Relaxed structures: Ga4P2AsSb

Films of Ga4P2AsSb with (11-20) faces were cut to different thicknesses. Each has the bulk's composition, and bare surfaces. Indices refer to the conventional cell of the ordered crystal (R3m). The in-plane lattice was held at the bulk's, and all atoms relaxed.

Ga4P2AsSb (R3m), relaxed in PBEsol:
{"group": "R3m", "cell": {"a": 4.005, "c": 39.299}, "sites": [["As", "3a", 0, 0, 0.8163], ["Ga", "3a", 0, 0, 0.2487], ["Ga", "3a", 0, 0, 0.5037], ["Ga", "3a", 0, 0, 0.7545], ["Ga", "3a", 0, 0, 0.9935], ["P", "3a", 0, 0, 0.3089], ["P", "3a", 0, 0, 0.5637], ["Sb", "3a", 0, 0, 0.0607]]}

The (11-20) surface of Ga4P2AsSb (R3m), 4.0 Å film, relaxed in PBEsol:
16
Lattice="13.3022 0.0005 0 -1.2059 6.8308 0 0 0 15.0027" pbc="T T F"
Sb 10.386 3.149 5.975
As 6.663 4.987 6.239
P 0.786 1.401 6.443
P 3.108 6.631 6.441
Ga 12.733 3.153 7.178
Ga 8.903 4.95 7.2
Ga 2.95 1.485 7.279
Ga 5.277 6.694 7.282
Ga 5.88 3.279 7.721
Ga 2.347 4.9 7.724
Ga 9.506 1.534 7.803
Ga 12.13 6.569 7.825
P 3.711 3.215 8.562
P 0.183 4.816 8.56
As 7.266 1.571 8.764
Sb 9.783 6.564 9.028

The (11-20) surface of Ga4P2AsSb (R3m), 6.0 Å film, relaxed in PBEsol:
24
Lattice="13.3022 0.0005 0 -1.2059 6.8308 0 0 0 17.0053" pbc="T T F"
Sb 10.339 2.902 6.024
As 6.483 4.647 6.26
P 0.741 1.309 6.392
P 2.978 6.416 6.414
Ga 8.852 4.926 6.734
Ga -0.494 3.235 6.908
Ga 5.242 6.629 6.911
Ga 2.98 1.509 6.966
Ga 0.318 0.231 8.503
As 7.265 1.491 8.503
Ga 9.694 2.064 8.503
P 3.683 3.167 8.503
Ga 6.022 3.644 8.503
P 0.173 4.873 8.503
Ga 2.529 5.295 8.503
Sb 9.79 6.605 8.503
Ga 2.98 1.509 10.039
Ga -0.494 3.235 10.097
Ga 5.242 6.629 10.094
Ga 8.852 4.926 10.272
P 0.741 1.309 10.613
P 2.978 6.416 10.591
As 6.483 4.647 10.745
Sb 10.339 2.902 10.981

The (11-20) surface of Ga4P2AsSb (R3m), 8.0 Å film, relaxed in PBEsol:
32
Lattice="13.3022 0.0005 0 -1.2059 6.8308 0 0 0 19.008" pbc="T T F"
Sb 10.383 2.938 5.863
As 6.466 4.635 6.238
P 2.955 6.419 6.45
P 0.748 1.311 6.469
Ga 8.836 4.826 6.785
Ga -0.54 3.195 7.02
Ga 5.205 6.568 7.009
Ga 2.965 1.48 7.131
Ga 9.631 1.907 8.199
Ga 6.013 3.556 8.411
Ga 2.496 5.228 8.446
Ga 0.246 0.121 8.453
As 7.238 1.421 8.529
P 3.677 3.135 8.603
P 0.157 4.817 8.565
Sb 9.737 6.508 8.553
P 0.76 1.402 10.443
P 3.074 6.551 10.405
Sb 10.34 3.093 10.455
As 6.635 4.836 10.479
Ga 6.616 0.141 10.597
Ga 3.099 1.813 10.562
Ga -0.357 3.536 10.555
Ga 9.029 5.322 10.809
Ga 2.362 4.896 11.877
Ga 5.808 3.153 11.999
Ga -1.143 6.61 11.988
Ga 9.439 1.411 12.223
P 0.145 4.726 12.539
P 3.558 3.004 12.558
As 7.069 1.22 12.77
Sb 9.781 6.353 13.145

The (11-20) surface of Ga4P2AsSb (R3m), 10.0 Å film, relaxed in PBEsol:
40
Lattice="13.3022 0.0005 0 -1.2059 6.8308 0 0 0 21.0106" pbc="T T F"
Sb 10.382 2.87 5.888
As 6.426 4.585 6.243
P 0.732 1.291 6.496
P 2.928 6.383 6.501
Ga 8.816 4.786 6.678
Ga -0.543 3.184 7.036
Ga 5.189 6.535 6.992
Ga 2.944 1.459 7.138
Ga 9.633 1.88 8.254
Ga 5.988 3.536 8.441
Sb 9.753 6.489 8.373
Ga 0.254 0.125 8.51
As 7.227 1.41 8.484
Ga 2.501 5.23 8.535
P 3.663 3.124 8.596
P 0.161 4.821 8.578
Ga 6.609 0.107 10.505
P 0.76 1.366 10.505
Ga 3.107 1.791 10.505
Sb 10.34 3.048 10.505
Ga -0.361 3.509 10.505
As 6.57 4.77 10.505
Ga 8.958 5.239 10.505
P 3.05 6.499 10.505
P 3.663 3.124 12.415
P 0.161 4.821 12.432
Ga 0.254 0.125 12.5
As 7.227 1.41 12.526
Ga 2.501 5.23 12.476
Ga 5.988 3.536 12.57
Sb 9.753 6.489 12.637
Ga 9.633 1.88 12.757
Ga 2.944 1.459 13.872
Ga -0.543 3.184 13.975
Ga 5.189 6.535 14.019
Ga 8.816 4.786 14.333
P 0.732 1.291 14.515
P 2.928 6.383 14.509
As 6.426 4.585 14.768
Sb 10.382 2.87 15.122
